Relaxed structures: VSeTe

One point defect at a time was put into VSeTe: Te-on-Se antisite; H interstitial. The perfect cell has 24 atoms. Its lattice was held, and the atoms relaxed.

A neutral Te-on-Se antisite in VSeTe (P-6m2), 24-atom cell, spin-polarized, relaxed in PBE+D3(BJ) (VASP):
{"group": "P3m1", "cell": {"a": 6.804, "c": 12.77}, "sites": [["Se", "1a", 0, 0, 0.8803], ["Se", "3d", 0.0011, 0.5006, 0.8744], ["Se", "3d", 0.5003, 0.0006, 0.1193], ["Te", "1a", 0, 0, 0.1339], ["Te", "1b", "1/3", "2/3", 0.3603], ["Te", "1b", "1/3", "2/3", 0.6425], ["Te", "3d", 0.3328, 0.1664, 0.6419], ["Te", "3d", 0.3344, 0.1672, 0.3618], ["V", "1a", 0, 0, 0.5008], ["V", "1b", "1/3", "2/3", 0.9974], ["V", "3d", 0.0013, 0.5006, 0.5019], ["V", "3d", 0.3416, 0.1708, 0.9956]]}

A neutral H interstitial in VSeTe (P-6m2), 24-atom cell, spin-polarized, relaxed in PBE+D3(BJ) (VASP):
{"group": "P-6m2", "cell": {"a": 6.804, "c": 12.77}, "sites": [["H", "1e", "2/3", "1/3", 0], ["Se", "2g", 0, 0, 0.3789], ["Se", "6n", 0.0004, 0.5002, 0.3782], ["Te", "2h", "1/3", "2/3", 0.1317], ["Te", "6n", 0.3297, 0.1648, 0.1446], ["V", "1a", 0, 0, 0], ["V", "1d", "1/3", "2/3", 0.5], ["V", "3j", 0.512, 0.0241, 0], ["V", "3k", 0.3341, 0.1671, 0.5]]}
